Y2IrGa3 (Cm)

Y2IrGa3 was built from Y2PtGa3 (Cm) by replacing Pt by Ir.

Our DFT code relaxed the cell in PBEsol, with our DFT code's soft PAW datasets, plane waves to 420 eV, Gaussian smearing of 0.1 eV. A copy was also relaxed with the machine-learned potential PET-OMAD-S.

Computing times, on virtual CPUs of a shared AMD EPYC server
Method | k-points | One run
PBEsol (our DFT code) | 11×11×8 | 2.5 min on 1 CPU
OFR2 (VASP) | 11×11×8 | not given
r2SCAN (our DFT code) | 11×11×8 | 2.2 min on 1 CPU
HSE06 (our DFT code) | 9×9×7 | 73 s on 8 CPUs
PET-OMAD-S | n/a | under 1 s on 1 CPU
One run is the wall time to compute the 6-atom cell from scratch, at fixed geometry with those k-points, plus any analysis of its bands, orbitals and charges, which differs between methods.

The plasma energy is the unscreened one, from the bands' slopes on the Fermi surface, which was sampled on a fine grid of its own, and not on the k-mesh. It is not the plasmon's energy, which is shifted by transitions between bands. Among metals that have been measured, Drude fits to optical data mostly come within 10% of such values for simple and noble metals. They are up to about 40% lower for transition metals and their compounds, and lower still for strongly correlated ones. The mean over directions is a root mean square. Spin-orbit coupling can matter with Ir: in tests on metals with 5d elements, it lowered the plasma energy by 5% typically and 17% at most. The resistivity is only the part that phonons cause in a perfect, ordered crystal, by the Boltzmann equation with harmonic phonons and no thermal expansion. In tests, half of 74 compounds measured 1.1 to 2 times r2SCAN's value, or 1.2 to 2.1 times PBEsol's, in part from their defects. A quarter measured more, carbides often several times as much, and a few about a third less than was computed. Spin-orbit coupling is left out, and can matter with Ir: in tests with Ta, W, Re, Ir and Pt, leaving it out put the resistivity 4 to 36% low. The mean over directions is the inverse of the mean conductivity, and is near a polycrystal's value.

Property | PBEsol | PET-OMAD-S
Formation energy (eV/atom) | −0.780 | −0.796
Volume per atom (Å³) | 19.20 | 19.15
Resistivity from phonons at 300 K (mean over directions), in μΩ cm | 46.4 | n/a
Drude plasma energy (mean over directions), in eV | 3.87 | n/a

It has no band gap in PBEsol, and the states at the Fermi level are mainly Y d and Ga p. It has none in HSE06 either.

At 0 K, PBEsol finds no imaginary vibration in a supercell of 192 atoms.

data_Y2IrGa3
_symmetry_space_group_name_H-M 'Cm'
_symmetry_Int_Tables_number 8
_cell_length_a 10.281
_cell_length_b 4.265
_cell_length_c 6.997
_cell_angle_alpha 90
_cell_angle_beta 131.31
_cell_angle_gamma 90
loop_
_atom_site_label
_atom_site_fract_x
_atom_site_fract_y
_atom_site_fract_z
Ga1 0.6254 0 0.7953
Ga2 0.3021 0 0.0081
Ga3 0.2908 0 0.5961
Y1 0.0075 0 0.0123
Y2 0.9098 0 0.4048
Ir1 0.6187 0 0.4023